Orthorhombic RbKAgTiOF5 from first principles

This crystal was built from K2NaTiOF5 (I4mm) by replacing 50% of the K by Rb in an ordered pattern, then replacing Na by Ag.

HSE06: hybrid DFT (our DFT code), gave the structure
r2SCAN: meta-GGA DFT (our DFT code), relaxed for itself
DD-r2SCANH+SOC: dielectric-dependent hybrid DFT (our DFT code), at the HSE06 geometry
SevenNet-l3i5: machine-learned potential, relaxed for itself

Computing times, on virtual CPUs of a shared AMD EPYC server
Method | k-points | One run
HSE06 (our DFT code) | 6×6×6 | 72 s on 4 CPUs
r2SCAN (our DFT code) | 6×6×6 | 81 s on 1 CPU
SCAN (VASP) | 6×6×6 | not given
v2-sregTM (VASP) | 6×6×6 | not given
DD-r2SCANH+SOC (our DFT code) | 3×3×3 | 2.8 min on 4 CPUs
HSE06+BSE (VASP) | 5×5×5 | not given
SevenNet-l3i5 | n/a | under 1 s on 1 CPU
One run is the wall time to compute the 10-atom cell from scratch, at fixed geometry with those k-points, plus any analysis of its bands, orbitals and charges, which differs between methods. One run of DD-r2SCANH+SOC (our DFT code) leaves out the run for its permittivity. The time of a method with +BSE in its name includes its semilocal bands and screening, but not the run whose gap it borrows.

A machine-learned potential finds that this structure, once disturbed, distorts and gains at least 5 meV per atom. DD-r2SCANH is a dielectric-dependent global hybrid on r2SCAN, whose share of exact exchange is 1/ε∞. By the cell's electronic permittivity in r2SCAN, 1/ε∞ is 38.8%.

The crystal is orthorhombic (Imm2). Its primitive cell in POSCAR format:
RbKAgTiOF5
1.0
-3.1738 3.1553 4.1422
3.1738 -3.1553 4.1422
3.1738 3.1553 -4.1422
O F Ag Rb K Ti
1 5 1 1 1 1
Direct
0.9728 0.9728 0
0.5138 0.5138 0
0.9561 0.9531 0.4265
0.9561 0.5296 0.003
0.5266 0.5296 0.5735
0.5266 0.9531 0.997
0.2392 0.2392 0
0.5029 0.0029 0.5
0.0101 0.5101 0.5
0.7685 0.7685 0

Ti has 5 F at 1.92 to 2.11 and 1 O at 1.69 Å.

At 0 K, HSE06 finds it unstable, with imaginary vibration at the zone centre (down to 59i cm⁻¹).

Method | Band gap (eV) | Formation energy (eV/atom) | Volume per atom (Å³) | Highest TO phonon at Γ (cm⁻¹)
HSE06 | 4.68 | −2.813 | 16.59 | 894
r2SCAN | 2.73 | −2.926 | 16.04 | 868
DD-r2SCANH+SOC | 7.19 | n/a | n/a | n/a
SevenNet-l3i5 | n/a | −2.720 | 17.06 | 868

In HSE06 the gap is direct. Excitons were added by the Bethe-Salpeter equation (HSE06+BSE, in VASP), on r2SCAN bands moved rigidly to the gap of HSE06. In tests, such excitons' binding energies lay 10 to 90% above those of published calculations. The ions are held still. In a polar crystal their screening weakens the real binding, at times severalfold if it is well under 1 eV. HSE06's gap is often 1 to 3 eV too narrow in a wide-gap crystal, and about 1 eV in a thin film, which puts the excitons too low by as much, and an index up to 15% too high. In HSE06+BSE, the lowest direct exciton's binding energy is 2.13 eV and the lowest bright exciton's energy is 3.42 eV. The binding energy counts from the smallest direct gap, and that exciton is dark or weak.